Relaxed structures: InSe

In InSe, one In atom in 16 was replaced by Zn or Sn. All runs used one cell of 32 atoms, in which the atoms and the lattice relaxed.

Zn substituting for In in InSe (P63/mmc), 1 in 16, spin-polarized, relaxed in PBE+D3(BJ):
{"group": "P3m1", "cell": {"a": 8.075, "c": 16.463}, "sites": [["In", "1a", 0, 0, 0.1825], ["In", "1c", "2/3", "1/3", 0.6641], ["In", "1c", "2/3", "1/3", 0.8342], ["In", "3d", 0.0018, 0.5009, 0.1648], ["In", "3d", 0.0019, 0.5009, 0.3344], ["In", "3d", 0.1666, 0.3332, 0.8339], ["In", "3d", 0.1667, 0.3333, 0.6641], ["Se", "1a", 0, 0, 0.5866], ["Se", "1a", 0, 0, 0.9117], ["Se", "1c", "2/3", "1/3", 0.0885], ["Se", "1c", "2/3", "1/3", 0.4098], ["Se", "3d", 0.0002, 0.5001, 0.5865], ["Se", "3d", 0.0005, 0.5002, 0.9117], ["Se", "3d", 0.1614, 0.3228, 0.4058], ["Se", "3d", 0.1622, 0.3244, 0.0917], ["Zn", "1a", 0, 0, 0.3435]]}

Sn substituting for In in InSe (P63/mmc), 1 in 16, relaxed in PBE+D3(BJ):
{"group": "P3m1", "cell": {"a": 8.098, "c": 16.733}, "sites": [["In", "1a", 0, 0, 0.1628], ["In", "1c", "2/3", "1/3", 0.6667], ["In", "1c", "2/3", "1/3", 0.834], ["In", "3d", 0.0015, 0.5008, 0.1649], ["In", "3d", 0.1669, 0.3337, 0.8338], ["In", "3d", 0.1671, 0.3341, 0.6665], ["In", "3d", 0.5005, 0.001, 0.3322], ["Se", "1a", 0, 0, 0.5905], ["Se", "1a", 0, 0, 0.9098], ["Se", "1c", "2/3", "1/3", 0.0901], ["Se", "1c", "2/3", "1/3", 0.4096], ["Se", "3d", 0.0002, 0.5001, 0.9103], ["Se", "3d", 0.1689, 0.3378, 0.0874], ["Se", "3d", 0.1728, 0.3457, 0.4134], ["Se", "3d", 0.5001, 0.0002, 0.5898], ["Sn", "1a", 0, 0, 0.3413]]}
